Monoclinic Pb4O2SBr2 from first principles

The starting structure is a calculated one from the Alexandria database (agm004557471).

Our DFT code relaxed the cell in HSE06, with our DFT code's soft PAW datasets, plane waves to 420 eV, Gaussian smearing of 0.02 eV. A copy was also relaxed with r2SCAN (our DFT code), the machine-learned potential SevenNet-0 and r2SCAN+rVV10 (our DFT code).

Computing times, on virtual CPUs of a shared AMD EPYC server
Method | k-points | One run
HSE06 (our DFT code) | 7×4×7 | 97 s on 6 CPUs
HSE06 (VASP) | 4×2×4 | not given
r2SCAN (our DFT code) | 7×4×7 | 98 s on 1 CPU
r2SCAN+rVV10 (our DFT code) | 7×4×7 | 35 s on 2 CPUs
mBEEF (VASP) | 7×4×7 | not given
HISS (our DFT code) | 4×2×4 | 94 s on 1 CPU
SevenNet-0 | n/a | under 1 s on 1 CPU
One run is the wall time to compute the 9-atom cell from scratch, at fixed geometry with those k-points, plus any analysis of its bands, orbitals and charges, which differs between methods. Semilocal runs correct the energies, forces and stresses of HSE06 (VASP) and HISS (our DFT code) for a coarse k-mesh, and a single run's time leaves them out.

Spin-orbit coupling is left out of the properties listed below, though the crystal holds Pb. The formation energy's elemental references include the Br2 molecule and the S8 molecule.

The crystal is monoclinic (C2/m). Its primitive cell in extended XYZ format, in Å:
9
Lattice="0 4.0486 0 -2.3882 0 7.3857 7.9685 -2.0243 -0.0246" pbc="T T T"
O 5.074 0 0.151
O 0.507 2.024 7.21
S 0 0 0
Br 0.762 0 4.233
Br 4.818 2.024 3.128
Pb 3 0 1.167
Pb 2.58 2.024 6.195
Pb 6.776 0 1.611
Pb -1.195 2.024 5.75

Property | HSE06 | r2SCAN | SevenNet-0 | r2SCAN+rVV10
Band gap (eV) | 2.41 | 2.11 | n/a | 2.06
Formation energy (eV/atom) | −1.001 | −1.169 | −1.026 | −1.213
Volume per atom (Å³) | 26.45 | 26.07 | 27.06 | 25.22
Bulk modulus (GPa) | n/a | n/a | 18 | n/a
Harmonic-mean electron mass (m_e) | n/a | 0.292 | n/a | 0.274
Harmonic-mean hole mass (m_e) | n/a | 1.41 | n/a | 1.26
Shear modulus (GPa) | n/a | n/a | 9 | n/a

In HSE06 the gap is indirect; the valence edge is mainly S p and Pb s; the conduction edge is mainly Pb p.

At 0 K, PBEsol in our DFT code finds no imaginary vibration at the zone centre.